Relaxed structures: PbSe

In PbSe, a fraction x of the Se atoms was replaced by Te. Every composition used one cell of 8 atoms with 4 of these sites, and the atoms and the lattice relaxed.

Pb4TeSe3 (Pm-3m), relaxed in PBEsol (VASP):
{"group": "Pm-3m", "cell": {"a": 6.2}, "sites": [["Pb", "1a", 0, 0, 0], ["Pb", "3c", 0, 0.5, 0.5], ["Se", "3d", 0, 0, 0.5], ["Te", "1b", 0.5, 0.5, 0.5]]}

Pb4TeSe3 (Pm-3m), relaxed in LDA (SIESTA):
{"group": "Pm-3m", "cell": {"a": 6.177}, "sites": [["Pb", "1a", 0, 0, 0], ["Pb", "3c", 0, 0.5, 0.5], ["Se", "3d", 0, 0, 0.5], ["Te", "1b", 0.5, 0.5, 0.5]]}

Pb2TeSe (P4/mmm), relaxed in PBEsol (VASP):
{"group": "P4/mmm", "cell": {"a": 4.44, "c": 6.288}, "sites": [["Pb", "1a", 0, 0, 0], ["Pb", "1d", 0.5, 0.5, 0.5], ["Se", "1c", 0.5, 0.5, 0], ["Te", "1b", 0, 0, 0.5]]}

Pb2TeSe (P4/mmm), relaxed in LDA (SIESTA):
{"group": "P4/mmm", "cell": {"a": 4.422, "c": 6.258}, "sites": [["Pb", "1a", 0, 0, 0], ["Pb", "1d", 0.5, 0.5, 0.5], ["Se", "1c", 0.5, 0.5, 0], ["Te", "1b", 0, 0, 0.5]]}

Pb4Te3Se (Pm-3m), unstable to distortion according to a learned potential, relaxed in PBEsol (VASP):
{"group": "Pm-3m", "cell": {"a": 6.364}, "sites": [["Pb", "1b", 0.5, 0.5, 0.5], ["Pb", "3d", 0, 0, 0.5], ["Se", "1a", 0, 0, 0], ["Te", "3c", 0, 0.5, 0.5]]}
